Relaxed structures: TiSiC2

Biaxial strain was applied to TiSiC2 in the (0001) plane. Positive strain is tensile. Indices refer to the conventional cell of the ordered crystal (P3m1). The atoms and the rest of the lattice relaxed, so that the only stress is the imposed one.

TiSiC2 (P3m1), relaxed in PBEsol (VASP):
{"group": "P3m1", "cell": {"a": 3.178, "c": 10.575}, "sites": [["C", "1a", 0, 0, 0.7505], ["C", "1b", "1/3", "2/3", 0.5152], ["C", "1b", "1/3", "2/3", 0.9859], ["C", "1c", "2/3", "1/3", 0.2503], ["Si", "1a", 0, 0, 0.9321], ["Si", "1b", "1/3", "2/3", 0.694], ["Ti", "1b", "1/3", "2/3", 0.1819], ["Ti", "1c", "2/3", "1/3", 0.442]]}

TiSiC2 (P3m1), -1.5% biaxial strain in the (0001) plane, relaxed in PBEsol (VASP):
{"group": "P3m1", "cell": {"a": 3.131, "c": 10.671}, "sites": [["C", "1a", 0, 0, 0.7511], ["C", "1b", "1/3", "2/3", 0.5175], ["C", "1b", "1/3", "2/3", 0.9854], ["C", "1c", "2/3", "1/3", 0.2511], ["Si", "1a", 0, 0, 0.931], ["Si", "1b", "1/3", "2/3", 0.6944], ["Ti", "1b", "1/3", "2/3", 0.1799], ["Ti", "1c", "2/3", "1/3", 0.4415]]}

TiSiC2 (P3m1), -1.5% biaxial strain in the (0001) plane, relaxed in r2SCAN (GPAW):
{"group": "P3m1", "cell": {"a": 3.145, "c": 10.705}, "sites": [["C", "1a", 0, 0, 0.7509], ["C", "1b", "1/3", "2/3", 0.5178], ["C", "1b", "1/3", "2/3", 0.9849], ["C", "1c", "2/3", "1/3", 0.2512], ["Si", "1a", 0, 0, 0.9305], ["Si", "1b", "1/3", "2/3", 0.6944], ["Ti", "1b", "1/3", "2/3", 0.1801], ["Ti", "1c", "2/3", "1/3", 0.4424]]}

TiSiC2 (P3m1), +1.5% biaxial strain in the (0001) plane, relaxed in PBEsol (VASP):
{"group": "P3m1", "cell": {"a": 3.226, "c": 10.474}, "sites": [["C", "1a", 0, 0, 0.7498], ["C", "1b", "1/3", "2/3", 0.5127], ["C", "1b", "1/3", "2/3", 0.9866], ["C", "1c", "2/3", "1/3", 0.2494], ["Si", "1a", 0, 0, 0.9333], ["Si", "1b", "1/3", "2/3", 0.6934], ["Ti", "1b", "1/3", "2/3", 0.1842], ["Ti", "1c", "2/3", "1/3", 0.4425]]}

TiSiC2 (P3m1), +1.5% biaxial strain in the (0001) plane, relaxed in r2SCAN (GPAW):
{"group": "P3m1", "cell": {"a": 3.241, "c": 10.525}, "sites": [["C", "1a", 0, 0, 0.7498], ["C", "1b", "1/3", "2/3", 0.5134], ["C", "1b", "1/3", "2/3", 0.9861], ["C", "1c", "2/3", "1/3", 0.2498], ["Si", "1a", 0, 0, 0.9324], ["Si", "1b", "1/3", "2/3", 0.6932], ["Ti", "1b", "1/3", "2/3", 0.1841], ["Ti", "1c", "2/3", "1/3", 0.4433]]}

TiSiC2 (P3m1), +3% biaxial strain in the (0001) plane, relaxed in PBEsol (VASP):
{"group": "P3m1", "cell": {"a": 3.274, "c": 10.365}, "sites": [["C", "1a", 0, 0, 0.7492], ["C", "1b", "1/3", "2/3", 0.5099], ["C", "1b", "1/3", "2/3", 0.9873], ["C", "1c", "2/3", "1/3", 0.2486], ["Si", "1a", 0, 0, 0.9345], ["Si", "1b", "1/3", "2/3", 0.6926], ["Ti", "1b", "1/3", "2/3", 0.1868], ["Ti", "1c", "2/3", "1/3", 0.4431]]}

TiSiC2 (P3m1), +3% biaxial strain in the (0001) plane, relaxed in r2SCAN (GPAW):
{"group": "P3m1", "cell": {"a": 3.289, "c": 10.427}, "sites": [["C", "1a", 0, 0, 0.7492], ["C", "1b", "1/3", "2/3", 0.5108], ["C", "1b", "1/3", "2/3", 0.987], ["C", "1c", "2/3", "1/3", 0.2491], ["Si", "1a", 0, 0, 0.9335], ["Si", "1b", "1/3", "2/3", 0.6923], ["Ti", "1b", "1/3", "2/3", 0.1864], ["Ti", "1c", "2/3", "1/3", 0.4437]]}

TiSiC2 (P3m1), +3% biaxial strain in the (0001) plane, other dimensions held, relaxed in PBEsol (VASP):
{"group": "P3m1", "cell": {"a": 3.274, "c": 10.575}, "sites": [["C", "1a", 0, 0, 0.7497], ["C", "1b", "1/3", "2/3", 0.5119], ["C", "1b", "1/3", "2/3", 0.9871], ["C", "1c", "2/3", "1/3", 0.2494], ["Si", "1a", 0, 0, 0.9333], ["Si", "1b", "1/3", "2/3", 0.6928], ["Ti", "1b", "1/3", "2/3", 0.1852], ["Ti", "1c", "2/3", "1/3", 0.4427]]}

TiSiC2 (P3m1), +3% biaxial strain in the (0001) plane, other dimensions held, relaxed in r2SCAN (GPAW):
{"group": "P3m1", "cell": {"a": 3.289, "c": 10.618}, "sites": [["C", "1a", 0, 0, 0.7497], ["C", "1b", "1/3", "2/3", 0.5125], ["C", "1b", "1/3", "2/3", 0.9867], ["C", "1c", "2/3", "1/3", 0.2497], ["Si", "1a", 0, 0, 0.9324], ["Si", "1b", "1/3", "2/3", 0.6925], ["Ti", "1b", "1/3", "2/3", 0.185], ["Ti", "1c", "2/3", "1/3", 0.4435]]}
